Crystal record: Sn2GeZnS4 (Pm)

Sn2GeZnS4 was modelled from Sn3ZnO4 (Pm; itself made from SnO by substitution) by replacing 33.3% of the Sn by Ge in an ordered pattern, then replacing O by S.

Method
Structure relaxed by r2SCAN+rVV10 in our DFT code. Also run on that structure: the hybrid HSE06 (our DFT code) and the hybrid TPSSh (VASP). Relaxed separately: rVV10 (our DFT code).

Computing times, on virtual CPUs of a shared AMD EPYC server
Method | k-points | One run
r2SCAN+rVV10 (our DFT code) | 5×7×2 | 55 s on 1 CPU
r2SCAN+rVV10 (VASP) | 5×7×2 | not given
rVV10 (our DFT code) | 5×7×2 | 31 s on 1 CPU
r2SCAN+rVV10 (VASP, second run) | 5×7×2 | not given
TPSSh (VASP) | 3×4×1 | not given
HSE06 (our DFT code) | 4×5×2 | 2.1 min on 1 CPU
One run is the wall time to compute the 8-atom cell from scratch, at fixed geometry with those k-points, plus any analysis of its bands, orbitals and charges, which differs between methods. Semilocal runs correct the energies, forces and stresses of HSE06 (our DFT code) for a coarse k-mesh, and a single run's time leaves them out.

An atom moved by 1.0 Å as the cell relaxed, so its bonds may not be those that it was built with. The cell's proportions changed by 26% as it relaxed. The TPSSh k-mesh misses a band edge, which was reached by a step of 0.21 eV along the r2SCAN+rVV10 bands. The formation energy's elemental references include the S8 molecule. TPSSh is a global hybrid on the meta-GGA TPSS. The HSE06 k-mesh is coarse, which can put its gap about 0.05 eV off.

Structure
The crystal is monoclinic (Pm). Its primitive cell in POSCAR format:
Sn2GeZnS4
1.0
4.5588 0 1.284
0 3.7865 0
1.7657 0 11.2538
S Zn Ge Sn
4 1 1 2
Direct
0.9266 0 0.4162
0.6523 0.5 0.2249
0.9731 0 0.9312
0.1794 0.5 0.6295
0.2081 0.5 0.4243
0.0072 0 0.1951
0.5772 0.5 0.9963
0.4762 0 0.6824

Zn has 4 S at 2.28 to 2.37 Å; Ge has 3 S at 2.39 to 2.46 Å.

Stability
At 0 K, rVV10 finds no imaginary vibration at the zone centre.

Properties
Property | r2SCAN+rVV10 | HSE06 | rVV10 | TPSSh
Band gap (eV) | 0.86 | 1.14 | 0.66 | 1.12
Formation energy (eV/atom) | −0.562 | n/a | −0.581 | n/a
Volume per atom (Å³) | 23.21 | n/a | 24.63 | n/a
Bulk modulus (GPa) | n/a | n/a | 27 | n/a
Harmonic-mean electron mass (m_e) | 0.701 | 0.654 | 0.449 | n/a
Harmonic-mean hole mass (m_e) | 0.59 | 0.54 | 1.10 | n/a

In r2SCAN+rVV10 the gap is indirect.